Relaxed structures: V2MoAl

In V2MoAl, every V atom was replaced by Ti or Nb. Each began in the structure of V2MoAl, and the atoms and the lattice relaxed within its symmetry.

V2MoAl (P42/mmc), relaxed in LDA (GPAW):
{"group": "P4_2/mmc", "cell": {"a": 4.737, "c": 4.855}, "sites": [["Al", "2c", 0, 0.5, 0], ["Mo", "2f", 0.5, 0.5, 0.25], ["V", "4j", 0, 0.2507, 0.5]]}

V2MoAl (P42/mmc), relaxed in HSEsol (our DFT code):
{"group": "P4_2/mmc", "cell": {"a": 4.702, "c": 4.969}, "sites": [["Al", "2c", 0, 0.5, 0], ["Mo", "2f", 0.5, 0.5, 0.25], ["V", "4j", 0, 0.2651, 0.5]]}

Ti2MoAl (P42/mmc), relaxed in LDA (GPAW):
{"group": "P4_2/mmc", "cell": {"a": 4.938, "c": 4.97}, "sites": [["Al", "2c", 0, 0.5, 0], ["Mo", "2f", 0.5, 0.5, 0.25], ["Ti", "4j", 0, 0.2517, 0.5]]}

Ti2MoAl (P42/mmc), relaxed in r2SCAN (our DFT code):
{"group": "P4_2/mmc", "cell": {"a": 5.031, "c": 5.033}, "sites": [["Al", "2c", 0, 0.5, 0], ["Mo", "2f", 0.5, 0.5, 0.25], ["Ti", "4j", 0, 0.2517, 0.5]]}

Ti2MoAl (P42/mmc), relaxed in HSEsol (our DFT code):
{"group": "P4_2/mmc", "cell": {"a": 4.985, "c": 4.977}, "sites": [["Al", "2c", 0, 0.5, 0], ["Mo", "2f", 0.5, 0.5, 0.25], ["Ti", "4j", 0, 0.2514, 0.5]]}

Ti2MoAl (P42/mmc), relaxed in HSE06 (our DFT code):
{"group": "P4_2/mmc", "cell": {"a": 5.032, "c": 5.003}, "sites": [["Al", "2c", 0, 0.5, 0], ["Mo", "2f", 0.5, 0.5, 0.25], ["Ti", "4j", 0, 0.2502, 0.5]]}

Nb2MoAl (P42/mmc), relaxed in PBEsol (our DFT code):
{"group": "P4_2/mmc", "cell": {"a": 5.056, "c": 5.086}, "sites": [["Al", "2c", 0, 0.5, 0], ["Mo", "2f", 0.5, 0.5, 0.25], ["Nb", "4j", 0, 0.255, 0.5]]}

Nb2MoAl (P42/mmc), relaxed in LDA (GPAW):
{"group": "P4_2/mmc", "cell": {"a": 5.018, "c": 5.041}, "sites": [["Al", "2c", 0, 0.5, 0], ["Mo", "2f", 0.5, 0.5, 0.25], ["Nb", "4j", 0, 0.2535, 0.5]]}

Nb2MoAl (P42/mmc), relaxed in r2SCAN (our DFT code):
{"group": "P4_2/mmc", "cell": {"a": 5.083, "c": 5.137}, "sites": [["Al", "2c", 0, 0.5, 0], ["Mo", "2f", 0.5, 0.5, 0.25], ["Nb", "4j", 0, 0.2566, 0.5]]}

Nb2MoAl (P42/mmc), relaxed in HSEsol (our DFT code):
{"group": "P4_2/mmc", "cell": {"a": 5.024, "c": 5.097}, "sites": [["Al", "2c", 0, 0.5, 0], ["Mo", "2f", 0.5, 0.5, 0.25], ["Nb", "4j", 0, 0.2585, 0.5]]}

Nb2MoAl (P42/mmc), relaxed in HSE06 (our DFT code):
{"group": "P4_2/mmc", "cell": {"a": 5.054, "c": 5.13}, "sites": [["Al", "2c", 0, 0.5, 0], ["Mo", "2f", 0.5, 0.5, 0.25], ["Nb", "4j", 0, 0.2583, 0.5]]}

Nb2MoAl (P42/mmc), held on the lattice of V2MoAl, relaxed in PBEsol (our DFT code):
{"group": "P4_2/mmc", "cell": {"a": 4.762, "c": 4.92}, "sites": [["Al", "2c", 0, 0.5, 0], ["Mo", "2f", 0.5, 0.5, 0.25], ["Nb", "4j", 0, 0.2543, 0.5]]}

Nb2MoAl (P42/mmc), held on the lattice of V2MoAl, relaxed in LDA (GPAW):
{"group": "P4_2/mmc", "cell": {"a": 4.737, "c": 4.855}, "sites": [["Al", "2c", 0, 0.5, 0], ["Mo", "2f", 0.5, 0.5, 0.25], ["Nb", "4j", 0, 0.2536, 0.5]]}

Nb2MoAl (P42/mmc), held on the lattice of V2MoAl, relaxed in r2SCAN (our DFT code):
{"group": "P4_2/mmc", "cell": {"a": 4.791, "c": 4.945}, "sites": [["Al", "2c", 0, 0.5, 0], ["Mo", "2f", 0.5, 0.5, 0.25], ["Nb", "4j", 0, 0.2555, 0.5]]}

Nb2MoAl (P42/mmc), held on the lattice of V2MoAl, relaxed in HSEsol (our DFT code):
{"group": "P4_2/mmc", "cell": {"a": 4.702, "c": 4.969}, "sites": [["Al", "2c", 0, 0.5, 0], ["Mo", "2f", 0.5, 0.5, 0.25], ["Nb", "4j", 0, 0.2583, 0.5]]}

Nb2MoAl (P42/mmc), held on the lattice of V2MoAl, relaxed in HSE06 (our DFT code):
{"group": "P4_2/mmc", "cell": {"a": 4.738, "c": 5.0}, "sites": [["Al", "2c", 0, 0.5, 0], ["Mo", "2f", 0.5, 0.5, 0.25], ["Nb", "4j", 0, 0.2585, 0.5]]}
